Monoclinic Ga5NSb4 from first principles

This crystal was derived from In5AsSb4 (Cm; itself made from InSb by substitution) by replacing In by Ga, then replacing As by N.

Structure relaxed by r2SCAN in our DFT code. Relaxed separately: PBEsol (our DFT code).

Computing times, on virtual CPUs of a shared AMD EPYC server
Method | k-points | One run
r2SCAN (our DFT code) | 8×8×8 | 5 min on 4 CPUs
r2SCAN (VASP) | 8×8×8 | not given
PBEsol (our DFT code) | 8×8×8 | 4.4 min on 2 CPUs
mBEEF (VASP) | 8×8×8 | not given
r2SCAN+SOC (our DFT code) | 8×8×8 | 2.7 min on 8 CPUs
HSE06 (our DFT code) | 8×8×8 | 2.5 min on 16 CPUs
One run is the wall time to compute the 10-atom cell from scratch, at fixed geometry with those k-points, plus any analysis of its bands, orbitals and charges, which differs between methods.

A machine-learned potential finds that this structure, once disturbed, distorts and gains at least 26 meV per atom. The density of states is a broadened average over interpolated bands, and can be 20% or more from the value at the Fermi level itself.

Method | Formation energy (eV/atom) | Volume per atom (Å³) | Density of states at E_F (states/eV per atom)
r2SCAN | −0.101 | 24.45 | 0.07
PBEsol | −0.030 | 24.12 | 0.09

It has no band gap in r2SCAN, and the states at the Fermi level are mainly Sb p and Ga p. It has none in HSE06 either.

data_Ga5NSb4
_symmetry_space_group_name_H-M 'Cm'
_symmetry_Int_Tables_number 8
_cell_length_a 13.548
_cell_length_b 4.149
_cell_length_c 10.071
_cell_angle_alpha 90
_cell_angle_beta 120.25
_cell_angle_gamma 90
loop_
_atom_site_label
_atom_site_fract_x
_atom_site_fract_y
_atom_site_fract_z
N1 0.2017 0 0.0481
Ga1 0.0442 0 0.007
Ga2 0.5892 0 0.4067
Ga3 0.2093 0 0.8593
Ga4 0.768 0 0.1433
Ga5 0.391 0 0.5905
Sb1 0.7867 0 0.4203
Sb2 0.411 0 0.8638
Sb3 0.9906 0 0.2318
Sb4 0.6083 0 0.6792